Relaxed structures: Li5In4

Films of Li5In4 with (11-20) faces were cut to different thicknesses. Each has the bulk's composition, and bare surfaces. Indices refer to the conventional cell of the ordered crystal (P-3m1). On the cubic axes of the simpler crystal in which Li and In aren't told apart, (11-20) is of the type {110}. The in-plane lattice was held at the bulk's, and all atoms relaxed.

The (11-20) surface of Li5In4 (P-3m1), 4.7 Å film, relaxed in PBEsol (Quantum ESPRESSO):
18
Lattice="8.7748 0 0 0 8.1619 0 0 0 15.3562" pbc="T T F"
Li 5.73 1.16 6.091
Li 3.045 7.002 6.091
Li 0.105 1.599 6.317
Li 8.669 6.563 6.317
In 3.008 1.638 6.604
In 5.766 6.524 6.604
Li 4.387 4.081 6.663
In 1.439 4.096 6.956
In 7.336 4.066 6.956
In 1.439 0.015 8.4
In 7.336 8.147 8.4
Li 4.387 0 8.693
In 5.766 2.443 8.752
In 3.008 5.718 8.752
Li 8.669 2.482 9.039
Li 0.105 5.68 9.039
Li 3.045 2.921 9.265
Li 5.73 5.241 9.265

The (11-20) surface of Li5In4 (P-3m1), 7.1 Å film, relaxed in PBEsol (Quantum ESPRESSO):
27
Lattice="8.7748 0 0 0 8.1619 0 0 0 17.7123" pbc="T T F"
Li 5.425 1.307 6.243
Li 3.349 6.855 6.243
In 2.528 1.367 6.385
Li 8.385 1.429 6.403
Li 0.39 6.733 6.403
In 6.246 6.795 6.385
In 1.465 4.057 6.51
In 7.31 4.105 6.51
Li 4.387 4.081 6.616
Li 4.387 0 8.856
In 1.475 0.065 8.856
In 6.103 2.649 8.856
Li 0.31 2.68 8.856
Li 3.179 2.7 8.856
In 2.671 5.513 8.856
Li 5.595 5.462 8.856
Li 8.465 5.482 8.856
In 7.3 8.096 8.856
Li 4.387 4.081 11.096
In 1.465 4.057 11.203
In 7.31 4.105 11.203
In 2.528 1.367 11.327
Li 8.385 1.429 11.309
Li 0.39 6.733 11.309
In 6.246 6.795 11.327
Li 5.425 1.307 11.469
Li 3.349 6.855 11.469

The (11-20) surface of Li5In4 (P-3m1), 9.4 Å film, relaxed in PBEsol (Quantum ESPRESSO):
36
Lattice="8.7748 0 0 0 8.1619 0 0 0 20.0685" pbc="T T F"
Li 5.462 1.31 6.108
Li 3.313 6.852 6.108
Li 8.429 1.46 6.445
In 1.461 4.066 6.372
In 7.314 4.096 6.372
Li 0.346 6.702 6.445
In 2.584 1.412 6.463
In 6.191 6.749 6.463
Li 4.387 4.081 6.61
Li 4.387 0 8.633
In 6.189 2.674 8.69
In 2.586 5.487 8.69
In 1.479 0.077 8.83
In 7.295 8.085 8.83
Li 0.422 2.758 8.86
Li 8.353 5.404 8.86
Li 3.292 2.739 8.964
Li 5.483 5.423 8.964
Li 5.483 1.342 11.105
Li 3.292 6.82 11.105
Li 8.353 1.323 11.208
In 7.295 4.004 11.238
In 1.479 4.158 11.238
Li 0.422 6.839 11.208
In 2.586 1.406 11.378
Li 4.387 4.081 11.436
In 6.189 6.755 11.378
Li 4.387 0 13.458
Li 0.346 2.621 13.624
In 6.191 2.669 13.606
In 2.584 5.493 13.606
Li 8.429 5.541 13.624
In 7.314 0.015 13.696
In 1.461 8.147 13.696
Li 3.313 2.771 13.961
Li 5.462 5.391 13.961
